Relaxed structures: Bi4S3Se3

In a sheet of Bi4S3Se3, every Bi atom was replaced by Sc, As or Sb. Each began in the structure of Bi4S3Se3, and the atoms and the in-plane lattice relaxed within its symmetry.

A sheet of Bi4S3Se3, relaxed in PBE (VASP):
10
Lattice="7.1214 0 0 0 4.1157 0 0 0 20.0508" pbc="T T F"
Se 1.186 2.058 6.468
S 4.766 0 6.734
Bi 2.378 0 8.065
Bi 5.956 2.058 8.144
S 0 0 10.025
Se 3.561 2.058 10.025
Bi 1.165 2.058 11.907
Bi 4.743 0 11.986
S 2.355 0 13.317
Se 5.936 2.058 13.583

A sheet of Bi4S3Se3, relaxed in vdW-DF2 (SIESTA):
10
Lattice="7.3984 0 0 0 4.2745 0 0 0 20.0508" pbc="T T F"
Se 1.229 2.137 6.357
S 4.954 0 6.614
Bi 2.471 0 7.989
Bi 6.185 2.137 8.077
S 0 0 10.025
Se 3.699 2.137 10.025
Bi 1.213 2.137 11.974
Bi 4.927 0 12.062
S 2.445 0 13.436
Se 6.169 2.137 13.693

A sheet of Sc4S3Se3, relaxed in PBE (VASP):
10
Lattice="6.5919 0 0 0 3.8074 0 0 0 19.4212" pbc="T T F"
Se 1.094 1.904 6.548
S 4.413 0 6.8
Sc 2.202 0 7.938
Sc 5.509 1.904 7.983
S 0 0 9.711
Se 3.296 1.904 9.711
Sc 1.083 1.904 11.439
Sc 4.39 0 11.483
S 2.178 0 12.621
Se 5.497 1.904 12.873

A sheet of Sc4S3Se3, relaxed in vdW-DF2 (SIESTA):
10
Lattice="6.7362 0 0 0 3.8892 0 0 0 19.4212" pbc="T T F"
Se 1.121 1.945 6.508
S 4.515 0 6.754
Sc 2.261 0 7.883
Sc 5.628 1.945 7.936
S 0 0 9.711
Se 3.368 1.945 9.711
Sc 4.475 0 11.538
Sc 1.109 1.945 11.485
S 2.222 0 12.668
Se 5.616 1.945 12.913

A sheet of As4S3Se3, unstable to distortion according to a learned potential, relaxed in PBE (VASP):
10
Lattice="6.4347 0 0 0 3.7239 0 0 0 19.0169" pbc="T T F"
Se 1.086 1.862 6.223
S 4.307 0 6.486
As 2.176 0 7.708
As 5.385 1.862 7.829
S 0 0 9.508
Se 3.217 1.862 9.508
As 1.05 1.862 11.188
As 4.259 0 11.309
S 2.128 0 12.531
Se 5.349 1.862 12.794

A sheet of As4S3Se3, unstable to distortion according to a learned potential, relaxed in vdW-DF2 (SIESTA):
10
Lattice="6.7583 0 0 0 3.9155 0 0 0 19.0169" pbc="T T F"
Se 1.142 1.958 6.072
S 4.527 0 6.333
As 2.29 0 7.591
As 5.657 1.958 7.733
S 0 0 9.508
Se 3.379 1.958 9.508
As 1.102 1.958 11.284
As 4.468 0 11.426
S 2.231 0 12.684
Se 5.616 1.958 12.945

A sheet of Sb4S3Se3, relaxed in PBE (VASP):
10
Lattice="6.9016 0 0 0 3.9902 0 0 0 19.458" pbc="T T F"
Se 1.158 1.995 6.227
S 4.62 0 6.512
Sb 2.315 0 7.811
Sb 5.777 1.995 7.921
S 0 0 9.729
Se 3.451 1.995 9.729
Sb 1.124 1.995 11.537
Sb 4.586 0 11.647
S 2.281 0 12.946
Se 5.744 1.995 13.231

A sheet of Sb4S3Se3, relaxed in vdW-DF2 (SIESTA):
10
Lattice="7.2219 0 0 0 4.1753 0 0 0 19.458" pbc="T T F"
Se 1.208 2.088 6.099
S 4.836 0 6.375
Sb 2.424 0 7.715
Sb 6.041 2.088 7.834
S 0 0 9.729
Se 3.611 2.088 9.729
Sb 1.181 2.088 11.624
Sb 4.798 0 11.743
S 2.386 0 13.083
Se 6.014 2.088 13.359
